Relaxed structures: GaVCGe

In GaVCGe at 1.5 GPa, every V atom was replaced by Nb or Ta. Each began in the structure of GaVCGe, and the atoms and the lattice relaxed at 1.5 GPa within its symmetry.

GaNbCGe (P3m1), at 1.5 GPa, relaxed in PBEsol (GPAW) (doubtful):
{"group": "P3m1", "cell": {"a": 3.162, "c": 14.716}, "sites": [["C", "1a", 0, 0, 0.7839], ["C", "1b", "1/3", "2/3", 0.9764], ["Ga", "1a", 0, 0, 0.9195], ["Ga", "1b", "1/3", "2/3", 0.7332], ["Ge", "1b", "1/3", "2/3", 0.5621], ["Ge", "1c", "2/3", "1/3", 0.2504], ["Nb", "1b", "1/3", "2/3", 0.1037], ["Nb", "1c", "2/3", "1/3", 0.4228]]}

GaTaCGe (P3m1), at 1.5 GPa, relaxed in PBEsol (GPAW) (doubtful):
{"group": "P3m1", "cell": {"a": 3.146, "c": 14.827}, "sites": [["C", "1a", 0, 0, 0.7841], ["C", "1b", "1/3", "2/3", 0.9763], ["Ga", "1a", 0, 0, 0.919], ["Ga", "1b", "1/3", "2/3", 0.733], ["Ge", "1b", "1/3", "2/3", 0.5624], ["Ge", "1c", "2/3", "1/3", 0.2504], ["Ta", "1b", "1/3", "2/3", 0.1043], ["Ta", "1c", "2/3", "1/3", 0.4225]]}
